Crystal record: BaYNaTe3 (Cmcm)

This crystal was built from BaYAgTe3 (Cmcm) by replacing Ag by Na.

GPAW relaxed the cell in PBEsol, with GPAW's PBE PAW data sets, plane waves to 500 eV, Gaussian smearing of 0.02 eV. That geometry also served for the hybrid HSE06 (VASP). A copy was also relaxed with the machine-learned potential PET-OMAD-S.

Computing times, on virtual CPUs of a shared Intel Xeon server
Method | k-points | One run
PBEsol (GPAW) | 6×6×3 | 3.8 min on 4 CPUs
r2SCAN (GPAW) | 6×6×3 | 28 min on 8 CPUs
TASK (VASP) | 6×6×3 | not given
HSE06 (VASP) | 4×4×1 | not given
PET-OMAD-S | n/a | under 1 s on 1 CPU
One run is the wall time to compute the 12-atom cell from scratch, at fixed geometry with those k-points, plus any analysis of its bands, orbitals and charges, which differs between methods.

Spin-orbit coupling is left out of the properties listed below, though the crystal holds Te.

data_BaYNaTe3
_symmetry_space_group_name_H-M 'Cmcm'
_symmetry_Int_Tables_number 63
_cell_length_a 4.62
_cell_length_b 14.897
_cell_length_c 11.38
_cell_angle_alpha 90
_cell_angle_beta 90
_cell_angle_gamma 90
loop_
_atom_site_label
_atom_site_fract_x
_atom_site_fract_y
_atom_site_fract_z
Y1 0 0 0
Na1 0 0.5264 0.25
Te1 0 0.0851 0.75
Te2 0 0.6391 0.0431
Ba1 0 0.2459 0.25

At 0 K, PBEsol finds no imaginary vibration at the zone centre.

Property | PBEsol | HSE06 | PET-OMAD-S
Band gap (eV) | 0.86 | 1.60 | n/a
Formation energy (eV/atom) | −1.357 | n/a | −1.361
Volume per atom (Å³) | 32.64 | n/a | 32.69
Bulk modulus (GPa) | 34 | n/a | 32
Harmonic-mean electron mass (m_e) | 0.464 | n/a | n/a

In PBEsol the gap is indirect; the valence edge is mainly Te p; the conduction edge is mainly Y d. Local-orbital BLYP in the program SIESTA disagrees on the volume per atom, giving 36.81 Å³. The hybrid DD-r2SCANH in the program VASP has no result, as it needs a permittivity, and no sound one was reached.